Computed properties of Pd10SeS7 (P1)

This crystal was built from Pt5Se4 (P21/c) by replacing 87.5% of the Se by S in an ordered pattern, then replacing Pt by Pd.

Our DFT code relaxed the cell in r2SCAN, with our DFT code's soft PAW datasets, plane waves to 500 eV, Gaussian smearing of 0.1 eV. That geometry also served for the hybrid HSE06 (our DFT code). A copy was also relaxed with PBEsol (our DFT code).

Computing times, on virtual CPUs of a shared AMD EPYC server
Method | k-points | One run
r2SCAN (our DFT code) | 5×7×3 | 3.2 min on 2 CPUs
r2SCAN (VASP) | 5×7×3 | not given
PBEsol (our DFT code) | 5×7×3 | 2 min on 2 CPUs
r2SCAN+rVV10 (our DFT code) | 5×7×3 | 2 min on 2 CPUs
HSE06 (our DFT code) | 5×7×3 | 3 min on 8 CPUs
HSEsol (our DFT code) | 5×7×3 | 2.8 min on 8 CPUs
One run is the wall time to compute the 18-atom cell from scratch, at fixed geometry with those k-points, plus any analysis of its bands, orbitals and charges, which differs between methods.

The formation energy's elemental references include the S8 molecule. HSE06 tends to make a metal's bands too wide and its moments too large, so a GGA is often nearer to measurement. The density of states is a broadened average over interpolated bands, and can be 20% or more from the value at the Fermi level itself.

Triclinic, P1 (No. 1), with a = 4.475 Å, b = 6.493 Å, c = 10.829 Å, α = 102.3°, β = 90.0°, γ = 90.2°
S (0.366, 0.909, 0.1325), (0.635, 0.082, 0.8661), (0.860, 0.093, 0.3670), (0.140, 0.921, 0.6381), (0.956, 0.503, 0.1415), (0.046, 0.491, 0.8566), (0.546, 0.507, 0.6441)
Se (0.455, 0.496, 0.3550)
Pd (0.499, 0.003, 0.5009), (0.002, 0.995, 0.9978), (0.344, 0.771, 0.8196), (0.662, 0.218, 0.1749), (0.837, 0.226, 0.6825), (0.146, 0.786, 0.3175), (0.837, 0.677, 0.5038), (0.168, 0.331, 0.5048), (0.326, 0.327, 0.9989), (0.675, 0.664, 0.9983)

Method | Formation energy (eV/atom) | Volume per atom (Å³) | Density of states within 0.4 eV of E_F (states/eV per atom)
r2SCAN | −0.350 | 17.08 | 0.42
HSE06 | n/a | n/a | 0.32
PBEsol | −0.336 | 16.54 | 0.43

It has no band gap in r2SCAN, and the states at the Fermi level are mainly Pd d and S p. It has none in HSE06 or HSEsol either.